Hg2PBr (R3m)

This crystal was derived from Hg2PI (R3m; itself made from CdTe by substitution) by replacing I by Br.

VASP relaxed the cell in PBE+D3(BJ), with PBE PAW potentials (P, Br, Hg), a 450 eV cutoff, Gaussian smearing of 0.1 eV.

Computing times, on virtual CPUs of a shared server
Method | k-points | One run
PBE+D3(BJ) (VASP) | 9×9×9 | 1.9 min on 1 CPU
One run is the wall time to compute the 4-atom cell from scratch, at fixed geometry with those k-points, plus any analysis of its bands, orbitals and charges, which differs between methods.

The density of states is a broadened average over interpolated bands, and can be 20% or more from the value at the Fermi level itself. The formation energy's elemental references include the Br2 molecule and orthorhombic P.

data_Hg2PBr
_symmetry_space_group_name_H-M 'R3m'
_symmetry_Int_Tables_number 160
_cell_length_a 4.333
_cell_length_b 4.333
_cell_length_c 21.999
_cell_angle_alpha 90
_cell_angle_beta 90
_cell_angle_gamma 120
loop_
_atom_site_label
_atom_site_fract_x
_atom_site_fract_y
_atom_site_fract_z
P1 0 0 0.3671
Br1 0 0 0.8799
Hg1 0 0 0.0248
Hg2 0 0 0.4781

Property | PBE+D3(BJ)
Formation energy (eV/atom) | −0.113
Volume per atom (Å³) | 29.81
Density of states at E_F (states/eV per atom) | 0.13

It has no band gap in PBE+D3(BJ).